Relaxed structures: Cu2Ge

In Cu2Ge, every Ge atom was replaced by Si or Sn. Each began in the structure of Cu2Ge, and the atoms and the lattice relaxed within its symmetry.

Cu2Ge (Fm-3m), relaxed in PBEsol (our DFT code):
{"group": "Fm-3m", "cell": {"a": 5.591}, "sites": [["Cu", "8c", 0.25, 0.25, 0.25], ["Ge", "4a", 0, 0, 0]]}

Cu2Ge (Fm-3m), relaxed in r2SCAN-L (VASP):
{"group": "Fm-3m", "cell": {"a": 5.659}, "sites": [["Cu", "8c", 0.25, 0.25, 0.25], ["Ge", "4a", 0, 0, 0]]}

Cu2Ge (Fm-3m), relaxed in SCAN (GPAW):
{"group": "Fm-3m", "cell": {"a": 5.594}, "sites": [["Cu", "8c", 0.25, 0.25, 0.25], ["Ge", "4a", 0, 0, 0]]}

Cu2Si (Fm-3m), relaxed in PBEsol (our DFT code):
{"group": "Fm-3m", "cell": {"a": 5.458}, "sites": [["Cu", "8c", 0.25, 0.25, 0.25], ["Si", "4a", 0, 0, 0]]}

Cu2Si (Fm-3m), relaxed in LDA (VASP):
{"group": "Fm-3m", "cell": {"a": 5.415}, "sites": [["Cu", "8c", 0.25, 0.25, 0.25], ["Si", "4a", 0, 0, 0]]}

Cu2Si (Fm-3m), relaxed in r2SCAN-L (VASP):
{"group": "Fm-3m", "cell": {"a": 5.513}, "sites": [["Cu", "8c", 0.25, 0.25, 0.25], ["Si", "4a", 0, 0, 0]]}

Cu2Si (Fm-3m), relaxed in SCAN (GPAW):
{"group": "Fm-3m", "cell": {"a": 5.459}, "sites": [["Cu", "8c", 0.25, 0.25, 0.25], ["Si", "4a", 0, 0, 0]]}

Cu2Si (Fm-3m), relaxed in HSE06 (our DFT code):
{"group": "Fm-3m", "cell": {"a": 5.535}, "sites": [["Cu", "8c", 0.25, 0.25, 0.25], ["Si", "4a", 0, 0, 0]]}

Cu2Si (Fm-3m), relaxed in WC (SIESTA):
{"group": "Fm-3m", "cell": {"a": 5.475}, "sites": [["Cu", "8c", 0.25, 0.25, 0.25], ["Si", "4a", 0, 0, 0]]}

Cu2Sn (Fm-3m), unstable to distortion according to a learned potential, relaxed in r2SCAN (our DFT code):
{"group": "Fm-3m", "cell": {"a": 5.993}, "sites": [["Cu", "8c", 0.25, 0.25, 0.25], ["Sn", "4a", 0, 0, 0]]}

Cu2Sn (Fm-3m), unstable to distortion according to a learned potential, relaxed in PBEsol (our DFT code):
{"group": "Fm-3m", "cell": {"a": 5.955}, "sites": [["Cu", "8c", 0.25, 0.25, 0.25], ["Sn", "4a", 0, 0, 0]]}

Cu2Sn (Fm-3m), unstable to distortion according to a learned potential, relaxed in LDA (VASP):
{"group": "Fm-3m", "cell": {"a": 5.892}, "sites": [["Cu", "8c", 0.25, 0.25, 0.25], ["Sn", "4a", 0, 0, 0]]}

Cu2Sn (Fm-3m), unstable to distortion according to a learned potential, relaxed in r2SCAN-L (VASP):
{"group": "Fm-3m", "cell": {"a": 6.03}, "sites": [["Cu", "8c", 0.25, 0.25, 0.25], ["Sn", "4a", 0, 0, 0]]}

Cu2Sn (Fm-3m), unstable to distortion according to a learned potential, relaxed in SCAN (GPAW):
{"group": "Fm-3m", "cell": {"a": 5.969}, "sites": [["Cu", "8c", 0.25, 0.25, 0.25], ["Sn", "4a", 0, 0, 0]]}

Cu2Sn (Fm-3m), unstable to distortion according to a learned potential, relaxed in HSE06 (our DFT code):
{"group": "Fm-3m", "cell": {"a": 6.05}, "sites": [["Cu", "8c", 0.25, 0.25, 0.25], ["Sn", "4a", 0, 0, 0]]}

Cu2Sn (Fm-3m), unstable to distortion according to a learned potential, relaxed in WC (SIESTA):
{"group": "Fm-3m", "cell": {"a": 6.017}, "sites": [["Cu", "8c", 0.25, 0.25, 0.25], ["Sn", "4a", 0, 0, 0]]}

Cu2Si (Fm-3m), held on the lattice of Cu2Ge, relaxed in r2SCAN (our DFT code):
{"group": "Fm-3m", "cell": {"a": 5.62}, "sites": [["Cu", "8c", 0.25, 0.25, 0.25], ["Si", "4a", 0, 0, 0]]}

Cu2Si (Fm-3m), held on the lattice of Cu2Ge, relaxed in PBEsol (our DFT code):
{"group": "Fm-3m", "cell": {"a": 5.591}, "sites": [["Cu", "8c", 0.25, 0.25, 0.25], ["Si", "4a", 0, 0, 0]]}

Cu2Si (Fm-3m), held on the lattice of Cu2Ge, relaxed in LDA (VASP):
{"group": "Fm-3m", "cell": {"a": 5.535}, "sites": [["Cu", "8c", 0.25, 0.25, 0.25], ["Si", "4a", 0, 0, 0]]}

Cu2Si (Fm-3m), held on the lattice of Cu2Ge, relaxed in r2SCAN-L (VASP):
{"group": "Fm-3m", "cell": {"a": 5.659}, "sites": [["Cu", "8c", 0.25, 0.25, 0.25], ["Si", "4a", 0, 0, 0]]}

Cu2Si (Fm-3m), held on the lattice of Cu2Ge, relaxed in SCAN (GPAW):
{"group": "Fm-3m", "cell": {"a": 5.594}, "sites": [["Cu", "8c", 0.25, 0.25, 0.25], ["Si", "4a", 0, 0, 0]]}

Cu2Si (Fm-3m), held on the lattice of Cu2Ge, relaxed in HSE06 (our DFT code):
{"group": "Fm-3m", "cell": {"a": 5.676}, "sites": [["Cu", "8c", 0.25, 0.25, 0.25], ["Si", "4a", 0, 0, 0]]}

Cu2Si (Fm-3m), held on the lattice of Cu2Ge, relaxed in WC (SIESTA):
{"group": "Fm-3m", "cell": {"a": 5.626}, "sites": [["Cu", "8c", 0.25, 0.25, 0.25], ["Si", "4a", 0, 0, 0]]}
